Computed properties of TiPt5 (Cmmm)

The starting structure is a calculated one from the Alexandria database (agm002244994).

r2SCAN: meta-GGA DFT (our DFT code), gave the structure
HSE06: hybrid DFT (our DFT code), at the r2SCAN geometry
PBEsol: plane-wave DFT (our DFT code), relaxed for itself
PET-MAD-S 1.6: machine-learned potential, relaxed for itself

Computing times, on virtual CPUs of a shared AMD EPYC server
Method | k-points | One run
r2SCAN (our DFT code) | 10×10×9 | 75 s on 1 CPU
r2SCAN (VASP) | 10×10×9 | not given
PBEsol (our DFT code) | 10×10×9 | 45 s on 1 CPU
TM (VASP) | 10×10×9 | not given
r2SCAN+SOC (our DFT code) | 10×10×9 | 1.7 min on 2 CPUs
HISS (our DFT code) | 10×10×9 | 57 s on 12 CPUs
HSE06 (our DFT code) | 10×10×9 | 49 s on 12 CPUs
PET-MAD-S 1.6 | n/a | under 1 s on 1 CPU
PBEsol+DMFT (w2dynamics) | 10×8×10 | not given
One run is the wall time to compute the 6-atom cell from scratch, at fixed geometry with those k-points, plus any analysis of its bands, orbitals and charges, which differs between methods. DMFT's k-points and times are for primitive cells, which can have fewer atoms, and one run covers its bands and all the iterations of its loop.

HSE06 tends to make a metal's bands too wide and its moments too large, so a GGA is often nearer to measurement. The density of states is a broadened average over interpolated bands, and can be 20% or more from the value at the Fermi level itself.

The crystal is orthorhombic (Cmmm). Its primitive cell in POSCAR format:
TiPt5
1.0
1.9395 -5.906 0
1.9395 5.906 0
0 0 3.9669
Ti Pt
1 5
Direct
0 0 0
0.5 0.5 0.5
0.6584 0.3416 0
0.3416 0.6584 0
0.8351 0.1649 0.5
0.1649 0.8351 0.5

At 0 K, PBEsol finds no imaginary vibration at the zone centre.

Property | r2SCAN | HSE06 | PBEsol | PET-MAD-S 1.6
Formation energy (eV/atom) | −0.665 | n/a | −0.634 | −0.676
Volume per atom (Å³) | 15.15 | n/a | 14.88 | 15.18
Bulk modulus (GPa) | n/a | n/a | 270 | 209
Density of states at E_F (states/eV per atom) | 0.78 | 0.58 | 0.81 | n/a
Shear modulus (GPa) | n/a | n/a | 105 | 87
Debye temperature from elasticity (K) | n/a | n/a | 319 | 291
Highest phonon at Γ (cm⁻¹) | n/a | n/a | 235 | 239

It has no band gap in r2SCAN, and the states at the Fermi level are mainly Pt d. It has none in HISS or HSE06 either. Dynamical mean-field theory (PBEsol+DMFT in w2dynamics; U = 3.7 eV and J = 0.57 eV on Ti d) describes the paramagnet at 600 K. Such results depend on U and J. The paramagnet is a Fermi liquid. It has a mass enhancement of 1.0 and no large unscreened d moment.